Relaxed structures: Na2AuSb

The amount of Ge in Na2AuSb was varied, by putting it in place of one Sb atom in cells of 32 and 16 atoms. In each cell the atoms and the lattice relaxed.

Na2AuSb (Cmcm), relaxed in r2SCAN (VASP):
{"group": "Cmcm", "cell": {"a": 9.256, "b": 7.513, "c": 5.91}, "sites": [["Au", "4a", 0, 0, 0], ["Na", "8g", 0.1773, 0.3336, 0.25], ["Sb", "4c", 0, 0.2966, 0.75]]}

Na2AuSb (Cmcm), relaxed in PBEsol (VASP):
{"group": "Cmcm", "cell": {"a": 9.269, "b": 7.451, "c": 5.847}, "sites": [["Au", "4a", 0, 0, 0], ["Na", "8g", 0.179, 0.334, 0.25], ["Sb", "4c", 0, 0.2989, 0.75]]}

Ge substituting for Sb in Na2AuSb (Cmcm), 12.5% Ge, relaxed in r2SCAN (VASP):
{"group": "Fmm2", "cell": {"a": 11.343, "b": 18.506, "c": 15.273}, "sites": [["Au", "8d", 0.123, 0, 0.8687], ["Au", "8d", 0.1266, 0, 0.3717], ["Au", "16e", 0.125, 0.2489, 0.6254], ["Ge", "4a", 0, 0, 0.7313], ["Na", "8c", 0, 0.0882, 0.5552], ["Na", "8c", 0, 0.0884, 0.0415], ["Na", "8c", 0, 0.1558, 0.7982], ["Na", "8c", 0, 0.1604, 0.2947], ["Na", "16e", 0.2443, 0.0884, 0.705], ["Na", "16e", 0.2488, 0.1594, 0.4543], ["Sb", "4a", 0, 0, 0.2236], ["Sb", "8b", 0.25, 0.25, 0.2741], ["Sb", "8c", 0, 0.2491, 0.4766], ["Sb", "8d", 0.2484, 0, 0.5225]]}

Ge substituting for Sb in Na2AuSb (Cmcm), 12.5% Ge, relaxed in PBEsol (VASP):
{"group": "Fmm2", "cell": {"a": 11.227, "b": 18.555, "c": 15.123}, "sites": [["Au", "8d", 0.124, 0, 0.8689], ["Au", "8d", 0.1259, 0, 0.3733], ["Au", "16e", 0.125, 0.2489, 0.625], ["Ge", "4a", 0, 0, 0.7307], ["Na", "8c", 0, 0.0881, 0.5541], ["Na", "8c", 0, 0.0894, 0.0413], ["Na", "8c", 0, 0.1552, 0.797], ["Na", "8c", 0, 0.1597, 0.2929], ["Na", "16e", 0.2442, 0.0886, 0.7061], ["Na", "16e", 0.2489, 0.1583, 0.4545], ["Sb", "4a", 0, 0, 0.2232], ["Sb", "8b", 0.25, 0.25, 0.2752], ["Sb", "8c", 0, 0.2488, 0.4748], ["Sb", "8d", 0.2499, 0, 0.5246]]}

Ge substituting for Sb in Na2AuSb (Cmcm), 25% Ge, relaxed in r2SCAN (VASP):
{"group": "Imm2", "cell": {"a": 9.204, "b": 11.319, "c": 7.582}, "sites": [["Au", "4d", 0, 0.125, 0.9824], ["Au", "4d", 0, 0.3733, 0.9994], ["Ge", "2a", 0, 0, 0.7097], ["Na", "4c", 0.1768, 0, 0.3482], ["Na", "4c", 0.1839, 0.5, 0.3453], ["Na", "8e", 0.1776, 0.2482, 0.6604], ["Sb", "2b", 0, 0.5, 0.7024], ["Sb", "4d", 0, 0.2467, 0.2978]]}

Ge substituting for Sb in Na2AuSb (Cmcm), 25% Ge, relaxed in PBEsol (VASP):
{"group": "Imm2", "cell": {"a": 9.248, "b": 11.212, "c": 7.484}, "sites": [["Au", "4d", 0, 0.1247, 0.9844], ["Au", "4d", 0, 0.3738, 0.9994], ["Ge", "2a", 0, 0, 0.7062], ["Na", "4c", 0.1781, 0, 0.3462], ["Na", "4c", 0.1856, 0.5, 0.3414], ["Na", "8e", 0.179, 0.2477, 0.6626], ["Sb", "2b", 0, 0.5, 0.6976], ["Sb", "4d", 0, 0.247, 0.3015]]}
